Relaxed structures: NiCo2As2Cl2

Shear strain was applied to NiCo2As2Cl2 between [010] and [001]. The strain is the decrease of the right angle between them, in hundredths of a radian. Indices refer to the conventional cell of the ordered crystal (Cm). Only the atoms relaxed in the strained cells.

NiCo2As2Cl2 (Cm), +0.75% shear strain between [010] and [001], relaxed in PBEsol (VASP):
14
Lattice="3.2969 -3.794 -4.7491 -3.3254 -3.8188 -4.7491 0.0261 6.971 0.0031" pbc="T T T"
Ni -0.013 -3.901 -6.982
Co -1.828 -0.364 -6.017
Co 1.821 -0.345 -6.014
As 0 -1.975 -5.84
Cl 0.002 1.152 -5.847
Cl -1.597 -0.317 -3.604
Cl 1.598 -0.319 -3.599
Co 0.007 1.416 -3.597
As -1.47 3.178 -3.556
As 1.495 3.173 -3.557
Co -0.01 -2.066 -3.386
Cl 0.011 1.81 -1.376
As 0.011 5.204 -1.138
Ni 0 0.121 -0.079

NiCo2As2Cl2 (Cm), +1.5% shear strain between [010] and [001], relaxed in PBEsol (VASP):
14
Lattice="3.2826 -3.7816 -4.7491 -3.3396 -3.8312 -4.7491 0.0523 6.971 0.0031" pbc="T T T"
Ni -0.027 -3.901 -6.982
Co -1.832 -0.373 -6.018
Co 1.818 -0.336 -6.013
As -0.001 -1.975 -5.84
Cl 0.004 1.153 -5.846
Cl -1.597 -0.316 -3.606
Cl 1.598 -0.32 -3.598
Co 0.014 1.416 -3.597
As -1.458 3.18 -3.556
As 1.507 3.171 -3.557
Co -0.019 -2.066 -3.386
Cl 0.022 1.809 -1.377
As 0.022 5.205 -1.139
Ni 0.001 0.121 -0.079

NiCo2As2Cl2 (Cm), +2.25% shear strain between [010] and [001], relaxed in PBEsol (VASP):
14
Lattice="3.2683 -3.7691 -4.7491 -3.3539 -3.8437 -4.7491 0.0784 6.971 0.0031" pbc="T T T"
Ni -0.041 -3.9 -6.982
Co -1.837 -0.383 -6.019
Co 1.815 -0.327 -6.012
As -0.001 -1.975 -5.84
Cl 0.006 1.154 -5.846
Cl -1.598 -0.314 -3.608
Cl 1.598 -0.321 -3.596
Co 0.021 1.416 -3.597
As -1.445 3.182 -3.555
As 1.519 3.169 -3.556
Co -0.029 -2.066 -3.386
Cl 0.033 1.808 -1.377
As 0.033 5.205 -1.139
Ni 0.001 0.12 -0.078
